Relaxed structures: ZrSiC2

The amount of Sc in ZrSiC2 was varied, by putting it in place of one Zr atom in cells of 32 and 16 atoms. In each cell the atoms and the lattice relaxed.

Sc substituting for Zr in ZrSiC2 (P63mc), 12.5% Sc, relaxed in PBEsol (VASP):
{"group": "P3m1", "cell": {"a": 6.664, "c": 10.928}, "sites": [["C", "1a", 0, 0, 0.0164], ["C", "1a", 0, 0, 0.5194], ["C", "1b", "1/3", "2/3", 0.2324], ["C", "1c", "2/3", "1/3", 0.7335], ["C", "3d", 0.0003, 0.5001, 0.5175], ["C", "3d", 0.0003, 0.5002, 0.0164], ["C", "3d", 0.1669, 0.3339, 0.7339], ["C", "3d", 0.3352, 0.1676, 0.2334], ["Sc", "1a", 0, 0, 0.3088], ["Si", "1b", "1/3", "2/3", 0.0631], ["Si", "1c", "2/3", "1/3", 0.5634], ["Si", "3d", 0.1658, 0.3315, 0.5634], ["Si", "3d", 0.3325, 0.1663, 0.0648], ["Zr", "1a", 0, 0, 0.8093], ["Zr", "3d", 0.5, 0, 0.8098], ["Zr", "3d", 0.5006, 0.0012, 0.3092]]}

Sc substituting for Zr in ZrSiC2 (P63mc), 25% Sc, spin-polarized, relaxed in PBEsol (VASP):
16
Lattice="1.664 -2.8822 0 -3.328 0 0 0 0 -21.8713" pbc="T T T"
Zr 0 0 -19.791
C -1.664 -0.961 -18.952
Si -1.664 -0.961 -17.095
C 0 0 -16.581
Zr 0 0 -14.311
C 0 -1.921 -13.49
Si 0 -1.921 -11.626
C 0 0 -11.128
Zr 0 0 -8.842
C -1.664 -0.961 -8.033
Si -1.664 -0.961 -6.162
C 0 0 -5.698
Sc 0 0 -3.404
C 0 -1.921 -2.534
Si 0 -1.921 -0.71
C 0 0 -0.167
